Crystal record: Cd4Mg4Se7Te (Pmm2)

This crystal was derived from Cd4Zn4Se7Te (Pmm2; itself made from CdZnSe2 by substitution) by replacing Zn by Mg.

How was it computed?
Structure relaxed by PBEsol in the program VASP. Also run on that structure: the hybrid HSE06 (VASP) and r2SCAN (VASP). Relaxed separately: the machine-learned potential PET-OMat-S.

Computing times, on virtual CPUs of a shared AMD EPYC server
Method | k-points | One run
PBEsol (VASP) | 7×4×3 | 5.6 min on 2 CPUs
r2SCAN (VASP) | 7×4×3 | 5.5 min on 6 CPUs
HSE06 (VASP) | 4×2×2 | 13 min on 16 CPUs
PET-OMat-S | n/a | under 1 s on 1 CPU
One run is the wall time to compute the 16-atom cell from scratch, at fixed geometry with those k-points, plus any analysis of its bands, orbitals and charges, which differs between methods.

Spin-orbit coupling is left out of the properties listed below, though the crystal holds Te.

Where are the atoms?
The crystal is orthorhombic (Pmm2). Its primitive cell in POSCAR format:
Cd4Mg4Se7Te
1.0
0 4.3046 0
0 0 8.6164
12.0416 0 0
Mg Se Cd Te
4 7 4 1
Direct
0.5 0 0.2519
0.5 0 0.7535
0.5 0.5 0.2313
0.5 0.5 0.7514
0 0 0.3714
0.5 0.7569 0.1243
0 0 0.8693
0.5 0.7525 0.6353
0.5 0.2431 0.1243
0 0.5 0.8709
0.5 0.2475 0.6353
0 0.752 0.9969
0 0.7598 0.5077
0 0.248 0.9969
0 0.2402 0.5077
0 0.5 0.3719

What does the calculation predict?
Property | Method and value
Band gap (eV) | PBEsol gives 1.14, HSE06 gives 2.17, r2SCAN gives 1.78
Formation energy (eV/atom) | PBEsol gives −0.843, PET-OMat-S gives −0.897
Volume per atom (Å³) | PBEsol gives 27.91, PET-OMat-S gives 29.17
Bulk modulus (GPa) | PET-OMat-S gives 43
Harmonic-mean electron mass (m_e) | PBEsol gives 0.128

In PBEsol the gap is direct; the valence edge is mainly Te p and Se p; the conduction edge is mainly Se s and Cd s.

What is known of its stability?
At 0 K, PET-OMat-S finds no imaginary vibration in a supercell of 32 atoms.